Crystal record: K6OSI2 (Fm-3m)

This crystal was built from Na6OSI2 (Fm-3m) by replacing Na by K.

Structure relaxed by HSE06 in the program VASP. Relaxed separately: r2SCAN (VASP) and the machine-learned potential MACE-MPA-0.

Computing times, on virtual CPUs of a shared Intel Xeon server
Method | k-points | One run
HSE06 (VASP) | 4×4×4 | 19 min on 16 CPUs
r2SCAN (VASP) | 4×4×4 | 2.6 min on 2 CPUs
mBJ (VASP) | 4×4×4 | 6 min on 1 CPU
SCAN+rVV10 (VASP) | 4×4×4 | 3.7 min on 2 CPUs
RS-DDH (VASP) | 2×2×2 | 4.8 min on 1 CPU
MACE-MPA-0 | n/a | under 1 s on 1 CPU
One run is the wall time to compute the 10-atom cell from scratch, at fixed geometry with those k-points, plus any analysis of its bands, orbitals and charges, which differs between methods. One run of RS-DDH (VASP) leaves out the run for its permittivity.

Spin-orbit coupling is left out of the properties listed below, though the crystal holds I. The formation energy's elemental references include the I2 molecule and the S8 molecule.

The crystal is cubic (Fm-3m). Its primitive cell in extended XYZ format, in Å:
10
Lattice="0 5.649 5.649 5.649 0 5.649 5.649 5.649 0" pbc="T T T"
O 0 0 0
K 2.632 5.649 5.649
K 8.666 5.649 5.649
K 5.649 2.632 5.649
K 5.649 8.666 5.649
K 5.649 5.649 2.632
K 5.649 5.649 8.666
S 5.649 5.649 5.649
I 2.825 2.825 2.825
I 8.474 8.474 8.474

Property | HSE06 | r2SCAN | MACE-MPA-0
Band gap (eV) | 2.44 | 1.82 | n/a
Formation energy (eV/atom) | −1.304 | −1.448 | −1.289
Volume per atom (Å³) | 36.05 | 35.48 | 36.02
Harmonic-mean electron mass (m_e) | n/a | 0.357 | n/a
Harmonic-mean hole mass (m_e) | n/a | 1.34 | n/a
Highest TO phonon at Γ (cm⁻¹) | n/a | n/a | 229

In HSE06 the gap is direct; the valence edge is mainly O p and S p; the conduction edge is mainly I s and K s. The hybrid RS-DDH in the program VASP disagrees on the band gap, giving 3.55 eV. mBJ in the program VASP disagrees on the band gap, giving 3.41 eV.

At 0 K, PBEsol in the program VASP finds it unstable, with imaginary vibration at the zone centre (down to 32i cm⁻¹).